Relaxed structures: Sn3PtS4Se4

In Sn3PtS4Se4, one Sn atom in 6 (next to 3 S and 3 Se) was replaced by Al, Sb or Bi. All runs used one cell of 24 atoms, in which the atoms and the lattice relaxed.

Sn3PtS4Se4 (Pm), relaxed in BEEF-vdW (VASP):
{"group": "Pm", "cell": {"a": 6.527, "b": 3.778, "c": 12.872, "beta": 90.15}, "sites": [["Pt", "1a", 0.0064, 0, 0.4998], ["S", "1a", 0.3227, 0, 0.1139], ["S", "1a", 0.656, 0, 0.8861], ["S", "1a", 0.6985, 0, 0.392], ["S", "1b", 0.8653, 0.5, 0.5994], ["Se", "1a", 0.3227, 0, 0.6171], ["Se", "1b", 0.1537, 0.5, 0.8732], ["Se", "1b", 0.156, 0.5, 0.3908], ["Se", "1b", 0.8222, 0.5, 0.1276], ["Sn", "1a", 0.9885, 0, 0.0006], ["Sn", "1b", 0.4888, 0.5, 0.9997], ["Sn", "1b", 0.5193, 0.5, 0.4998]]}

Sn3PtS4Se4 (Pm), relaxed in HSE06+D3(BJ) (our DFT code):
{"group": "Pm", "cell": {"a": 6.351, "b": 3.679, "c": 11.428, "beta": 90.24}, "sites": [["Pt", "1a", 0.0055, 0, 0.4992], ["S", "1a", 0.3261, 0, 0.1274], ["S", "1a", 0.6573, 0, 0.8735], ["S", "1a", 0.6953, 0, 0.3801], ["S", "1b", 0.8627, 0.5, 0.6095], ["Se", "1a", 0.3233, 0, 0.6279], ["Se", "1b", 0.1534, 0.5, 0.8625], ["Se", "1b", 0.1564, 0.5, 0.3789], ["Se", "1b", 0.8224, 0.5, 0.1405], ["Sn", "1a", 0.9899, 0, 0.0024], ["Sn", "1b", 0.4903, 0.5, 0.9994], ["Sn", "1b", 0.5176, 0.5, 0.4988]]}

Al substituting for Sn (next to 3 S and 3 Se) in Sn3PtS4Se4 (Pm), 1 in 6, relaxed in r2SCAN+D3(BJ) (our DFT code):
24
Lattice="6.3909 -3.7015 0.0319 -6.3909 -3.7015 -0.0319 -0.0456 3.7015 -11.471" pbc="T T T"
Sn -0.097 -0.007 -11.461
Sn 6.294 0.007 -11.429
S -4.354 0.001 -10.037
S 2.037 -0.001 -10.005
Se -1.166 -1.851 -9.853
Se -1.17 1.851 -9.866
S -2.025 -3.773 -7.054
Se -5.438 -1.851 -7.126
S -2.025 0.071 -7.054
Se 1.078 -1.851 -7.04
Sn -3.126 -1.851 -5.764
Pt -0.014 -3.7 -5.727
Al 3.34 -1.851 -5.746
Pt -0.014 -0.001 -5.727
S -0.93 -1.851 -4.48
S 5.362 -1.851 -4.472
Se 2.057 -3.614 -4.315
Se 2.057 -0.087 -4.315
Se 1.012 -5.552 -1.61
Se 1.009 -1.851 -1.599
S -2.17 -3.703 -1.474
S 4.221 -3.7 -1.442
Sn 3.145 -5.552 -0.001
Sn 3.151 -1.851 0.01

Al substituting for Sn (next to 3 S and 3 Se) in Sn3PtS4Se4 (Pm), 1 in 6, relaxed in rVV10 (our DFT code):
24
Lattice="6.5483 -3.8033 0.0404 -6.5483 -3.8033 -0.0404 -0.0632 3.8033 -11.2191" pbc="T T T"
Sn -0.115 -0.011 -11.201
Sn 6.433 0.011 -11.161
S -4.472 0.003 -9.757
S 2.077 -0.003 -9.717
Se -1.213 -1.902 -9.561
Se -1.218 1.902 -9.579
Se -5.584 -1.902 -7.032
S -2.088 -3.885 -6.937
Se 1.097 -1.902 -6.942
S -2.088 0.082 -6.937
Pt -0.025 -3.801 -5.607
Sn -3.217 -1.902 -5.623
Al 3.428 -1.902 -5.617
Pt -0.025 -0.002 -5.607
S -0.952 -1.902 -4.347
S 5.483 -1.902 -4.328
Se 2.101 -3.702 -4.175
Se 2.101 -0.102 -4.175
Se 1.034 -5.705 -1.646
Se 1.029 -1.902 -1.626
S -2.224 -3.805 -1.51
S 4.325 -3.802 -1.469
Sn 3.222 -5.705 -0.006
Sn 3.231 -1.902 0.015

Al substituting for Sn (next to 3 S and 3 Se) in Sn3PtS4Se4 (Pm), 1 in 6, relaxed in BEEF-vdW (VASP) (doubtful: it relaxed to a cell whose proportions differ from the given one's by over 8%):
24
Lattice="6.4925 -3.712 -0.0319 -6.4925 -3.712 0.0319 0.0752 3.712 -12.8634" pbc="T T T"
Sn 0.008 -0.001 -12.852
Sn 6.501 0.001 -12.884
Sn 3.257 1.856 -12.876
S -4.315 0 -11.359
S 2.177 0 -11.391
Se -1.067 -1.856 -11.193
Se -1.07 1.856 -11.197
S -1.972 -3.78 -7.798
Se -5.462 -1.856 -7.786
Se 1.178 -1.856 -7.765
S -1.972 0.068 -7.798
Al 3.536 -1.856 -6.564
Sn -3.065 -1.856 -6.482
Pt 0.065 -3.709 -6.411
Pt 0.065 -0.003 -6.411
S 5.496 -1.856 -5.194
S -0.878 -1.856 -5.13
Se 2.126 -3.61 -4.96
Se 2.126 -0.102 -4.96
Se 1.006 -5.568 -1.655
Se 1.006 -1.856 -1.649
S -2.227 -3.712 -1.462
S 4.265 -3.712 -1.494
Sn 3.178 -5.568 -0.018

Sb substituting for Sn (next to 3 S and 3 Se) in Sn3PtS4Se4 (Pm), 1 in 6, relaxed in r2SCAN+D3(BJ) (our DFT code):
24
Lattice="6.412 -3.7131 -0.012 -6.412 -3.7131 0.012 0.0236 3.7131 -12.0647" pbc="T T T"
Sn 3.142 -1.857 -12.062
Sn 6.344 0 -12.052
Sn -0.068 0 -12.04
S -4.329 0.001 -10.586
S 2.083 -0.001 -10.598
Se -1.151 -1.857 -10.439
Se -1.139 1.857 -10.435
Se 0.978 -1.857 -7.481
S -1.886 -3.687 -7.438
Se -5.372 -1.857 -7.432
S -1.886 -0.026 -7.438
Sb 3.351 -1.857 -6.052
Pt 0.074 -3.713 -6.047
Sn -3.054 -1.857 -6.044
Pt 0.074 -0.001 -6.047
S -0.839 -1.857 -4.766
S 5.605 -1.857 -4.752
Se 2.088 -3.742 -4.535
Se 2.088 0.029 -4.535
Se 0.973 -5.57 -1.588
Se 0.974 -1.857 -1.592
S 4.186 -3.719 -1.456
S -2.226 -3.707 -1.444
Sn 3.118 -1.857 -0.007

Sb substituting for Sn (next to 3 S and 3 Se) in Sn3PtS4Se4 (Pm), 1 in 6, relaxed in rVV10 (our DFT code):
24
Lattice="6.6032 -3.8128 -0.02 -6.6032 -3.8128 0.02 0.0402 3.8128 -11.5758" pbc="T T T"
Sn 6.564 -0.001 -11.556
Sn -0.039 0.001 -11.536
S -4.423 0.008 -10.053
S 2.18 -0.008 -10.073
Se -1.154 -1.906 -9.897
Se -1.151 1.906 -9.912
Se 1.02 -1.906 -7.26
S -1.949 -3.796 -7.206
Se -5.537 -1.906 -7.206
S -1.949 -0.017 -7.206
Pt 0.07 -3.812 -5.812
Sn -3.146 -1.906 -5.795
Sb 3.45 -1.906 -5.813
Pt 0.07 -0.001 -5.812
S -0.865 -1.906 -4.519
S 5.756 -1.906 -4.516
Se 2.138 -3.833 -4.274
Se 2.138 0.02 -4.274
Se 1.001 -5.719 -1.626
Se 1.009 -1.906 -1.612
S -2.273 -3.808 -1.473
S 4.33 -3.818 -1.493
Sn 3.225 -5.719 -0.015
Sn 3.225 -1.906 -0.01

Sb substituting for Sn (next to 3 S and 3 Se) in Sn3PtS4Se4 (Pm), 1 in 6, relaxed in BEEF-vdW (VASP):
24
Lattice="6.5308 -3.7767 -0.009 -6.5308 -3.7767 0.009 0.0167 3.7767 -12.9747" pbc="T T T"
Sn 3.179 -1.888 -12.976
Sn -0.088 0 -12.96
Sn 6.443 0 -12.969
S -4.432 0 -11.494
S 2.099 0 -11.503
Se -1.188 -1.888 -11.323
Se -1.183 1.888 -11.322
S -1.905 -3.749 -7.903
Se -5.471 -1.888 -7.899
Se 0.997 -1.888 -7.942
S -1.905 -0.028 -7.903
Pt 0.081 -3.777 -6.495
Sn -3.096 -1.888 -6.498
Sb 3.424 -1.888 -6.497
Pt 0.081 0 -6.495
S -0.839 -1.888 -5.208
S 5.725 -1.888 -5.189
Se 2.127 -3.811 -4.962
Se 2.127 0.034 -4.962
Se 0.984 -5.665 -1.629
Se 0.985 -1.888 -1.63
S -2.281 -3.774 -1.459
S 4.25 -3.779 -1.468
Sn 3.163 -1.888 -0.005

Bi substituting for Sn (next to 3 S and 3 Se) in Sn3PtS4Se4 (Pm), 1 in 6, relaxed in r2SCAN+D3(BJ) (our DFT code):
24
Lattice="6.453 -3.7351 -0.0051 -6.453 -3.7351 0.0051 0.0122 3.7351 -12.0693" pbc="T T T"
Sn 3.14 -1.868 -12.058
Sn -0.089 0 -12.044
Sn 6.364 0 -12.049
S -4.382 -0.003 -10.602
S 2.071 0.003 -10.607
Se -1.177 -1.868 -10.459
Se -1.163 1.868 -10.445
S -1.866 -3.652 -7.462
Se 0.934 -1.868 -7.505
S -1.866 -0.083 -7.462
Se -5.406 -1.868 -7.434
Pt 0.079 -3.736 -6.051
Sn -3.061 -1.868 -6.055
Pt 0.079 0.001 -6.051
Bi 3.357 -1.868 -6.047
S -0.834 -1.868 -4.773
S 5.706 -1.868 -4.734
Se 2.074 -3.826 -4.514
Se 2.074 0.091 -4.514
Se 0.966 -5.603 -1.571
Se 0.968 -1.868 -1.585
S -2.243 -3.727 -1.439
S 4.21 -3.744 -1.444
Sn 3.129 -1.868 -0.008

Bi substituting for Sn (next to 3 S and 3 Se) in Sn3PtS4Se4 (Pm), 1 in 6, relaxed in rVV10 (our DFT code):
24
Lattice="6.6428 -3.8347 -0.0166 -6.6428 -3.8347 0.0166 0.0345 3.8347 -11.5659" pbc="T T T"
Sn 3.273 -1.917 -11.568
Sn -0.051 0.003 -11.527
Sn 6.592 -0.003 -11.544
S -4.463 0 -10.052
S 2.18 0 -10.068
Se -1.172 -1.917 -9.907
Se -1.166 1.917 -9.903
Se 0.975 -1.917 -7.277
S -1.93 -3.763 -7.223
Se -5.573 -1.917 -7.199
S -1.93 -0.072 -7.223
Pt 0.072 -3.835 -5.808
Sn -3.151 -1.917 -5.8
Bi 3.452 -1.917 -5.799
Pt 0.072 0 -5.808
S -0.862 -1.917 -4.514
S 5.856 -1.917 -4.492
Se 2.122 -3.915 -4.247
Se 2.122 0.08 -4.247
Se 1 -5.752 -1.604
Se 1.012 -1.917 -1.611
S -2.289 -3.825 -1.468
S 4.353 -3.845 -1.485
Sn 3.24 -1.917 -0.016

Bi substituting for Sn (next to 3 S and 3 Se) in Sn3PtS4Se4 (Pm), 1 in 6, relaxed in BEEF-vdW (VASP):
24
Lattice="6.5689 -3.8007 -0.0072 -6.5689 -3.8007 0.0072 0.0157 3.8007 -12.9735" pbc="T T T"
Sn 3.196 -1.9 -12.973
Sn -0.09 -0.001 -12.959
Sn 6.479 0.001 -12.966
S -4.466 -0.001 -11.503
S 2.103 0.001 -11.51
Se -1.189 -1.9 -11.333
Se -1.184 1.9 -11.33
Se 0.946 -1.9 -7.966
S -1.888 -3.717 -7.923
Se -5.507 -1.9 -7.893
S -1.888 -0.083 -7.923
Pt 0.083 -3.802 -6.495
Sn -3.102 -1.9 -6.505
Bi 3.421 -1.9 -6.486
Pt 0.083 0.002 -6.495
S -0.837 -1.9 -5.208
S 5.821 -1.9 -5.17
Se 2.11 -3.9 -4.937
Se 2.11 0.1 -4.937
Se 0.982 -5.701 -1.618
Se 0.983 -1.9 -1.622
S -2.287 -3.797 -1.452
S 4.282 -3.804 -1.46
Sn 3.182 -1.9 -0.006

Bi substituting for Sn (next to 3 S and 3 Se) in Sn3PtS4Se4 (Pm), 1 in 6, relaxed in HSE06+D3(BJ) (our DFT code):
24
Lattice="6.3813 -3.6964 -0.0108 -6.3813 -3.6964 0.0108 0.0231 3.6964 -11.5544" pbc="T T T"
Sn 3.129 -1.848 -11.549
Sn -0.064 0.001 -11.523
Sn 6.318 -0.001 -11.533
S -4.301 -0.005 -10.09
S 2.08 0.005 -10.101
Se -1.148 -1.848 -9.959
Se -1.13 1.848 -9.939
S -1.862 -3.619 -7.189
Se -5.349 -1.848 -7.16
Se 0.92 -1.848 -7.236
S -1.862 -0.077 -7.189
Pt 0.071 -3.698 -5.792
Sn -3.031 -1.848 -5.8
Bi 3.309 -1.848 -5.784
Pt 0.071 0.002 -5.792
S -0.835 -1.848 -4.525
S 5.633 -1.848 -4.49
Se 2.05 -3.794 -4.271
Se 2.05 0.098 -4.271
Se 0.963 -5.545 -1.552
Se 0.967 -1.848 -1.574
S -2.203 -3.685 -1.437
S 4.178 -3.708 -1.448
Sn 3.109 -1.848 -0.024
